Relaxed structures: SiC

Biaxial strain was applied to SiC in the (001) plane. Positive strain is tensile. The atoms and the rest of the lattice relaxed, so that the only stress is the imposed one.

SiC (F-43m), relaxed in revPBE (ABINIT):
{"group": "F-43m", "cell": {"a": 4.391}, "sites": [["C", "4a", 0, 0, 0], ["Si", "4c", 0.25, 0.25, 0.25]]}

SiC (F-43m), +0.5% biaxial strain in the (001) plane, relaxed in PBEsol+D3 (SIESTA):
{"group": "I-4m2", "cell": {"a": 3.104, "c": 4.352}, "sites": [["C", "2a", 0, 0, 0], ["Si", "2d", 0, 0.5, 0.75]]}

SiC (F-43m), +1% biaxial strain in the (001) plane, relaxed in PBEsol+D3 (SIESTA):
{"group": "I-4m2", "cell": {"a": 3.119, "c": 4.337}, "sites": [["C", "2a", 0, 0, 0], ["Si", "2d", 0, 0.5, 0.75]]}

SiC (F-43m), +1.5% biaxial strain in the (001) plane, relaxed in PBEsol (VASP):
{"group": "I-4m2", "cell": {"a": 3.129, "c": 4.312}, "sites": [["C", "2a", 0, 0, 0], ["Si", "2d", 0, 0.5, 0.75]]}

SiC (F-43m), +1.5% biaxial strain in the (001) plane, relaxed in revPBE (ABINIT):
{"group": "I-4m2", "cell": {"a": 3.151, "c": 4.347}, "sites": [["C", "2a", 0, 0, 0], ["Si", "2c", 0, 0.5, 0.25]]}

SiC (F-43m), +1.5% biaxial strain in the (001) plane, relaxed in r2SCAN (GPAW):
{"group": "I-4m2", "cell": {"a": 3.132, "c": 4.32}, "sites": [["C", "2a", 0, 0, 0], ["Si", "2d", 0, 0.5, 0.75]]}

SiC (F-43m), +1.5% biaxial strain in the (001) plane, relaxed in PBEsol+D3 (SIESTA):
{"group": "I-4m2", "cell": {"a": 3.135, "c": 4.321}, "sites": [["C", "2a", 0, 0, 0], ["Si", "2d", 0, 0.5, 0.75]]}

SiC (F-43m), +1.5% biaxial strain in the (001) plane, other dimensions held, relaxed in PBEsol (VASP):
{"group": "I-4m2", "cell": {"a": 3.129, "c": 4.359}, "sites": [["C", "2a", 0, 0, 0], ["Si", "2d", 0, 0.5, 0.75]]}

SiC (F-43m), +1.5% biaxial strain in the (001) plane, other dimensions held, relaxed in PBEsol+D3 (SIESTA):
{"group": "I-4m2", "cell": {"a": 3.135, "c": 4.368}, "sites": [["C", "2a", 0, 0, 0], ["Si", "2d", 0, 0.5, 0.75]]}
